Relaxed structures: MgZn4O5

In MgZn4O5, one O atom in 20 (site 2 of 5) was replaced by N or Cl. All runs used one cell of 40 atoms, in which the atoms and the lattice relaxed.

N substituting for O (site 2 of 5) in MgZn4O5 (R3m), 1 in 20, relaxed in r2SCAN (VASP):
{"group": "R3m", "cell": {"a": 6.442, "c": 39.547}, "sites": [["Mg", "3a", 0, 0, 0.8], ["Mg", "9b", 0, 0.5, 0.8006], ["N", "3a", 0, 0, 0.55], ["O", "3a", 0, 0, 0.1498], ["O", "3a", 0, 0, 0.3503], ["O", "3a", 0, 0, 0.7503], ["O", "3a", 0, 0, 0.9499], ["O", "9b", 0.0003, 0.5001, 0.7507], ["O", "9b", 0.0004, 0.5002, 0.9504], ["O", "9b", 0.0019, 0.501, 0.5497], ["O", "9b", 0.1669, 0.3338, 0.6834], ["O", "9b", 0.1676, 0.3351, 0.4826], ["Zn", "3a", 0, 0, 0.1996], ["Zn", "3a", 0, 0, 0.4002], ["Zn", "3a", 0, 0, 0.5987], ["Zn", "3a", 0, 0, 0.9999], ["Zn", "9b", 0.0001, 0.5, 0.0002], ["Zn", "9b", 0.0067, 0.5034, 0.1994], ["Zn", "9b", 0.1669, 0.3339, 0.7333], ["Zn", "9b", 0.167, 0.3341, 0.9334]]}

N substituting for O (site 2 of 5) in MgZn4O5 (R3m), 1 in 20, relaxed in PBEsol (Quantum ESPRESSO):
{"group": "R3m", "cell": {"a": 6.433, "c": 39.46}, "sites": [["Mg", "3a", 0, 0, 0.8002], ["Mg", "9b", 0.0001, 0.5, 0.8006], ["N", "3a", 0, 0, 0.5503], ["O", "3a", 0, 0, 0.15], ["O", "3a", 0, 0, 0.3503], ["O", "3a", 0, 0, 0.7501], ["O", "3a", 0, 0, 0.9497], ["O", "9b", 0.0004, 0.5002, 0.7505], ["O", "9b", 0.0008, 0.5004, 0.9504], ["O", "9b", 0.002, 0.501, 0.5497], ["O", "9b", 0.167, 0.3339, 0.6834], ["O", "9b", 0.1675, 0.335, 0.4828], ["Zn", "3a", 0, 0, 0.1998], ["Zn", "3a", 0, 0, 0.4002], ["Zn", "3a", 0, 0, 0.5988], ["Zn", "3a", 0, 0, 0.9998], ["Zn", "9b", 0.0003, 0.5001, 0.0002], ["Zn", "9b", 0.0081, 0.504, 0.1996], ["Zn", "9b", 0.1669, 0.3338, 0.7333], ["Zn", "9b", 0.1671, 0.3342, 0.9332]]}

Cl substituting for O (site 2 of 5) in MgZn4O5 (R3m), 1 in 20, relaxed in r2SCAN (VASP):
{"group": "R3m", "cell": {"a": 6.522, "c": 39.991}, "sites": [["Cl", "3a", 0, 0, 0.9481], ["Mg", "3a", 0, 0, 0.7033], ["Mg", "9b", 0.1681, 0.3361, 0.0339], ["O", "3a", 0, 0, 0.1482], ["O", "3a", 0, 0, 0.3505], ["O", "3a", 0, 0, 0.5506], ["O", "3a", 0, 0, 0.7517], ["O", "9b", 0.0017, 0.5009, 0.1502], ["O", "9b", 0.0027, 0.5014, 0.9501], ["O", "9b", 0.0034, 0.5017, 0.3523], ["O", "9b", 0.1676, 0.3353, 0.0829], ["O", "9b", 0.1704, 0.3407, 0.8818], ["Zn", "3a", 0, 0, 0.0988], ["Zn", "3a", 0, 0, 0.3007], ["Zn", "3a", 0, 0, 0.5004], ["Zn", "3a", 0, 0, 0.8869], ["Zn", "9b", 0.003, 0.5015, 0.1008], ["Zn", "9b", 0.0478, 0.5239, 0.3041], ["Zn", "9b", 0.1667, 0.3334, 0.2327], ["Zn", "9b", 0.1693, 0.3385, 0.8314]]}

Cl substituting for O (site 2 of 5) in MgZn4O5 (R3m), 1 in 20, relaxed in PBEsol (Quantum ESPRESSO):
{"group": "R3m", "cell": {"a": 6.512, "c": 39.875}, "sites": [["Cl", "3a", 0, 0, 0.052], ["Mg", "3a", 0, 0, 0.2967], ["Mg", "9b", 0.0028, 0.5014, 0.2996], ["O", "3a", 0, 0, 0.2479], ["O", "3a", 0, 0, 0.4493], ["O", "3a", 0, 0, 0.6497], ["O", "3a", 0, 0, 0.8517], ["O", "9b", 0.002, 0.501, 0.2502], ["O", "9b", 0.0075, 0.5038, 0.4515], ["O", "9b", 0.1677, 0.3354, 0.1829], ["O", "9b", 0.1681, 0.3363, 0.3834], ["O", "9b", 0.1685, 0.337, 0.9812], ["Zn", "3a", 0, 0, 0.1131], ["Zn", "3a", 0, 0, 0.4994], ["Zn", "3a", 0, 0, 0.6994], ["Zn", "3a", 0, 0, 0.9011], ["Zn", "9b", 0.0001, 0.5, 0.1007], ["Zn", "9b", 0.0051, 0.5026, 0.5019], ["Zn", "9b", 0.1682, 0.3365, 0.2324], ["Zn", "9b", 0.1904, 0.3809, 0.0294]]}
